Relaxed structures: PbCdSSe

In PbCdSSe, every Cd atom was replaced by Be, Mg or Zn. Each began in the structure of PbCdSSe, and the atoms and the lattice relaxed within its symmetry.

PbCdSSe (P-6m2), unstable to distortion according to a learned potential, relaxed in rev-vdW-DF2 (VASP):
{"group": "P-6m2", "cell": {"a": 4.786, "c": 13.351}, "sites": [["Cd", "2g", 0, 0, 0.3367], ["Pb", "2i", "2/3", "1/3", 0.1384], ["S", "2g", 0, 0, 0.1428], ["Se", "2i", "2/3", "1/3", 0.3595]]}

PbCdSSe (P-6m2), unstable to distortion according to a learned potential, relaxed in LDA (CP2K):
{"group": "P-6m2", "cell": {"a": 4.686, "c": 12.849}, "sites": [["Cd", "2g", 0, 0, 0.3398], ["Pb", "2i", "2/3", "1/3", 0.1364], ["S", "2g", 0, 0, 0.1411], ["Se", "2i", "2/3", "1/3", 0.3608]]}

PbMgSSe (P-6m2), unstable to distortion according to a learned potential, relaxed in rev-vdW-DF2 (VASP) (doubtful):
{"group": "P-6m2", "cell": {"a": 4.725, "c": 13.515}, "sites": [["Mg", "2g", 0, 0, 0.3284], ["Pb", "2i", "2/3", "1/3", 0.1354], ["S", "2g", 0, 0, 0.1487], ["Se", "2i", "2/3", "1/3", 0.3541]]}

PbMgSSe (P-6m2), unstable to distortion according to a learned potential, relaxed in LDA (CP2K):
{"group": "P-6m2", "cell": {"a": 4.646, "c": 12.961}, "sites": [["Mg", "2g", 0, 0, 0.3306], ["Pb", "2i", "2/3", "1/3", 0.133], ["S", "2g", 0, 0, 0.1432], ["Se", "2i", "2/3", "1/3", 0.3567]]}

PbZnSSe (P-6m2), unstable to distortion according to a learned potential, relaxed in rev-vdW-DF2 (VASP):
{"group": "P-6m2", "cell": {"a": 4.663, "c": 13.119}, "sites": [["Pb", "2i", "2/3", "1/3", 0.1365], ["S", "2g", 0, 0, 0.1611], ["Se", "2i", "2/3", "1/3", 0.3601], ["Zn", "2g", 0, 0, 0.3392]]}

PbMgSSe (P-6m2), held on the lattice of PbCdSSe, relaxed in rev-vdW-DF2 (VASP):
{"group": "P-6m2", "cell": {"a": 4.786, "c": 13.351}, "sites": [["Mg", "2g", 0, 0, 0.329], ["Pb", "2i", "2/3", "1/3", 0.1367], ["S", "2g", 0, 0, 0.1477], ["Se", "2i", "2/3", "1/3", 0.3558]]}
